Computed properties of LiFeHfO4 (I-4m2)

LiFeHfO4 was modelled from LiFeTiO4 (Imm2) by replacing Ti by Hf.

Method
We optimised the atoms and lattice with plane-wave PBE in VASP, keeping the symmetry. We then ran the hybrid PBE0 (VASP), PBEsol+U (Quantum ESPRESSO; U = 4 eV on Fe 3d and 2.5 eV on Ti 3d with atomic projectors) and local-orbital PBE+U (GPAW; U = 4.0 eV on Fe 3d) on the result.

Computing times, on virtual CPUs of a shared server
Method | k-points | One run
PBE (VASP) | 6×6×5 | not given
PBEsol+U (Quantum ESPRESSO) | 6×6×5 | 4.3 min on 6 CPUs
PBE+U (GPAW) | 6×6×5 | not given
r2SCAN (VASP) | 6×6×5 | not given
PBE0 (VASP) | 3×3×3 | not given
One run is the wall time to compute the 14-atom cell from scratch, at fixed geometry with those k-points, plus any analysis of its bands, orbitals and charges, which differs between methods.

Bulk LiFeHfO4 was computed with one antiparallel order, which can lower its symmetry. At its relaxed geometry under PBE, the parallel order ends about 345 meV per magnetic atom higher, and no other order was tried.

Structure
The crystal is tetragonal, I-4m2 (No. 119), with a = 3.990 Å, c = 10.170 Å. Its sites are Li 2b (0, 0, 1/2); O 4f (0, 1/2, 0.0379), 4e (0, 0, 0.2039); Hf 2c (0, 1/2, 1/4); Fe 2a (0, 0, 0). Li has 4 O at 2.03 Å; Hf has 6 O at 2.05 to 2.16 Å; Fe has 6 O at 2.03 to 2.07 Å.

Properties
Property | Method and value
Band gap (eV) | PBE gives 1.27, PBE0 gives 4.78, PBEsol+U gives 2.76, PBE+U gives 2.77
Formation energy (eV/atom) | PBE gives −2.395
Volume per atom (Å³) | PBE gives 11.56

In PBE the gap is nearly direct; the valence edge is mainly Fe d and O p; the conduction edge is mainly Fe d. In Quantum ESPRESSO, PBE gives a band gap of 1.40 eV.

Stability
At 0 K, the machine-learned potential SevenNet-0 finds no imaginary vibration at the zone centre.